Relaxed structures: TiV2

One point defect at a time was put into TiV2: Ti vacancy; V vacancy. The perfect cell has 24 atoms. Its lattice was held, and the atoms relaxed.

TiV2 (Fd-3m), relaxed in OFR2 (VASP):
{"group": "Fd-3m", "origin": 2, "cell": {"a": 7.056}, "sites": [["Ti", "8b", 0.125, 0.125, 0.625], ["V", "16c", 0, 0, 0]]}

A neutral Ti vacancy in TiV2 (Fd-3m), 24-atom cell, relaxed in r2SCAN (VASP):
{"group": "P-43m", "cell": {"a": 7.093}, "sites": [["Ti", "3d", 0, 0, 0.5], ["Ti", "4e", 0.2496, 0.2496, 0.2496], ["V", "4e", 0.1251, 0.1251, 0.8749], ["V", "12i", 0.1047, 0.366, 0.634]]}

A neutral Ti vacancy in TiV2 (Fd-3m), 24-atom cell, relaxed in PBEsol (VASP):
{"group": "P-43m", "cell": {"a": 7.021}, "sites": [["Ti", "3d", 0, 0, 0.5], ["Ti", "4e", 0.2513, 0.2513, 0.2513], ["V", "4e", 0.1245, 0.1245, 0.8755], ["V", "12i", 0.106, 0.3662, 0.6338]]}

A neutral Ti vacancy in TiV2 (Fd-3m), 24-atom cell, relaxed in OFR2 (VASP):
{"group": "P-43m", "cell": {"a": 7.056}, "sites": [["Ti", "3d", 0, 0, 0.5], ["Ti", "4e", 0.2494, 0.2494, 0.2494], ["V", "4e", 0.1249, 0.1249, 0.8751], ["V", "12i", 0.1059, 0.3664, 0.6336]]}

A neutral V vacancy in TiV2 (Fd-3m), 24-atom cell, relaxed in r2SCAN (VASP):
{"group": "R-3m", "cell": {"a": 10.032, "c": 12.286}, "sites": [["Ti", "6c", 0, 0, 0.37], ["Ti", "18h", 0.0276, 0.5138, 0.3853], ["V", "9e", 0, 0.5, 0], ["V", "18g", 0, 0.2469, 0.5], ["V", "18h", 0.0818, 0.1635, 0.1216]]}

A neutral V vacancy in TiV2 (Fd-3m), 24-atom cell, relaxed in PBEsol (VASP):
{"group": "R-3m", "cell": {"a": 9.929, "c": 12.161}, "sites": [["Ti", "6c", 0, 0, 0.3675], ["Ti", "18h", 0.0258, 0.5129, 0.3836], ["V", "9e", 0, 0.5, 0], ["V", "18g", 0, 0.249, 0.5], ["V", "18h", 0.0817, 0.1633, 0.1263]]}

A neutral V vacancy in TiV2 (Fd-3m), 24-atom cell, relaxed in OFR2 (VASP):
{"group": "R-3m", "cell": {"a": 9.978, "c": 12.221}, "sites": [["Ti", "6c", 0, 0, 0.3689], ["Ti", "18h", 0.0259, 0.513, 0.3843], ["V", "9e", 0, 0.5, 0], ["V", "18g", 0, 0.2482, 0.5], ["V", "18h", 0.0819, 0.1638, 0.1252]]}
